Relaxed structures: HfTi3N4

One point defect at a time was put into HfTi3N4: Hf-on-Ti antisite (site 1 of 2); O interstitial. The perfect cell has 32 atoms. Its lattice was held, and the atoms relaxed.

A neutral Hf-on-Ti antisite (site 1 of 2) in HfTi3N4 (C2/m), 32-atom cell, relaxed in PBEsol:
32
Lattice="-5.0152 -4.5524 -0.0021 -4.1056 1.5175 -5.1935 5.9249 -1.5175 -5.1892" pbc="T T T"
Ti -0.906 -1.507 -9.014
N -2.276 -3.037 -8.409
Ti -3.643 -4.552 -7.787
Ti 1.32 -3.023 -7.796
Ti -3.612 -1.505 -7.796
N -0.006 -4.55 -7.162
N -4.998 -3.065 -7.194
N -0.007 -1.513 -7.161
Ti -1.384 -3.035 -6.544
Ti 3.634 -1.483 -6.545
Ti -1.387 -0.039 -6.543
N -2.682 -4.554 -5.868
N -7.722 -3.06 -5.855
N -2.683 -1.523 -5.863
N 2.305 -3.006 -5.848
Hf 0.883 -4.55 -5.177
Hf -4.087 -3.048 -5.193
Hf 0.903 -1.516 -5.187
Hf -4.09 0.008 -5.177
N -0.519 -3.033 -4.519
N -5.516 -1.523 -4.491
N 4.501 -1.529 -4.516
N -0.515 0.014 -4.529
Ti -1.805 -4.578 -3.874
Ti -1.792 -1.495 -3.875
Ti -6.83 -3.046 -3.822
N -3.2 -3.03 -3.25
N 1.831 -1.509 -3.217
N -3.189 -0.011 -3.21
Ti 0.423 -0.019 -2.608
N -0.895 -1.492 -1.985
Hf -2.283 -3.033 -1.332

A neutral O interstitial in HfTi3N4 (C2/m), 32-atom cell, relaxed in PBEsol:
33
Lattice="-5.0152 -4.5524 -0.0021 -4.1056 1.5175 -5.1935 5.9249 -1.5175 -5.1892" pbc="T T T"
Ti -0.904 -1.511 -9.008
N -2.286 -3.027 -8.433
Ti -3.613 -4.534 -7.764
Ti -3.625 -1.561 -7.774
N -0.063 -4.223 -7.295
N -5.023 -3.065 -7.16
N -0.019 -1.488 -7.152
Ti -1.418 -3.018 -6.525
Ti 3.519 -1.508 -6.533
Ti -1.384 -0.005 -6.528
N -2.682 -4.567 -5.85
N 2.332 -3.029 -5.854
N -2.696 -1.509 -5.854
N -7.492 -3.038 -5.789
Hf 0.91 -4.532 -5.194
Hf -4.112 -3.039 -5.187
Hf 0.896 -1.523 -5.183
Hf -4.096 -0.009 -5.181
N -0.506 -3.06 -4.535
N -5.504 -1.486 -4.53
N -0.49 -0.005 -4.478
N 4.444 -1.519 -4.292
Ti -1.811 -1.53 -3.871
Ti -1.802 -4.556 -3.834
Ti -6.828 -3.02 -3.84
N -3.203 -3.065 -3.216
N 1.821 -1.515 -3.201
N -3.178 0.011 -3.227
Ti -4.517 -1.481 -2.598
Ti 0.537 -0.028 -2.644
N -0.971 -1.833 -2.12
Ti -2.316 -3.047 -1.35
O -0.546 -0.001 -1.127
